Relaxed structures: Ti2Pd

Films of Ti2Pd with (110) faces were cut to different thicknesses. Each has the bulk's composition, and bare surfaces. The in-plane lattice was held at the bulk's, and all atoms relaxed.

The (110) surface of Ti2Pd (I4/mmm), 4.4 Å film, relaxed in PBE (GPAW):
6
Lattice="5.4551 -0.001 0 -1.7836 4.0356 0 0 0 15.2045" pbc="T T F"
Pd -0.892 2.018 6.306
Ti 1.4 0.619 6.696
Ti 2.271 3.416 6.696
Ti 3.163 1.398 8.508
Ti 0.508 2.637 8.508
Pd 0 0 8.898

The (110) surface of Ti2Pd (I4/mmm), 6.6 Å film, relaxed in PBE (GPAW):
9
Lattice="5.4551 -0.001 0 -1.7836 4.0356 0 0 0 17.4089" pbc="T T F"
Ti 1.454 0.643 6.574
Pd -0.892 2.018 6.551
Ti 2.217 3.392 6.574
Pd 0 0 8.704
Ti 3.055 1.35 8.704
Ti 0.616 2.684 8.704
Ti 1.454 0.643 10.835
Ti 2.217 3.392 10.835
Pd -0.892 2.018 10.858

The (110) surface of Ti2Pd (I4/mmm), 8.8 Å film, relaxed in PBE (GPAW):
12
Lattice="5.4551 -0.001 0 -1.7836 4.0356 0 0 0 19.6134" pbc="T T F"
Pd -0.892 2.018 6.513
Ti 1.433 0.633 6.582
Ti 2.239 3.401 6.582
Ti 3.053 1.349 8.657
Ti 0.618 2.685 8.657
Pd 0 0 8.754
Pd -0.892 2.018 10.86
Ti 1.51 0.667 10.956
Ti 2.161 3.367 10.956
Ti 3.13 1.384 13.032
Ti 0.541 2.651 13.032
Pd 0 0 13.101

The (110) surface of Ti2Pd (I4/mmm), 11.0 Å film, relaxed in PBE (GPAW):
15
Lattice="5.4551 -0.001 0 -1.7836 4.0356 0 0 0 21.8178" pbc="T T F"
Pd -0.892 2.018 6.507
Ti 1.436 0.635 6.589
Ti 2.235 3.4 6.589
Pd 0 0 8.748
Ti 3.063 1.354 8.667
Ti 0.609 2.681 8.667
Ti 1.513 0.669 10.909
Pd -0.892 2.018 10.909
Ti 2.158 3.366 10.909
Pd 0 0 13.07
Ti 3.063 1.354 13.151
Ti 0.609 2.681 13.151
Ti 1.436 0.635 15.229
Ti 2.235 3.4 15.229
Pd -0.892 2.018 15.311
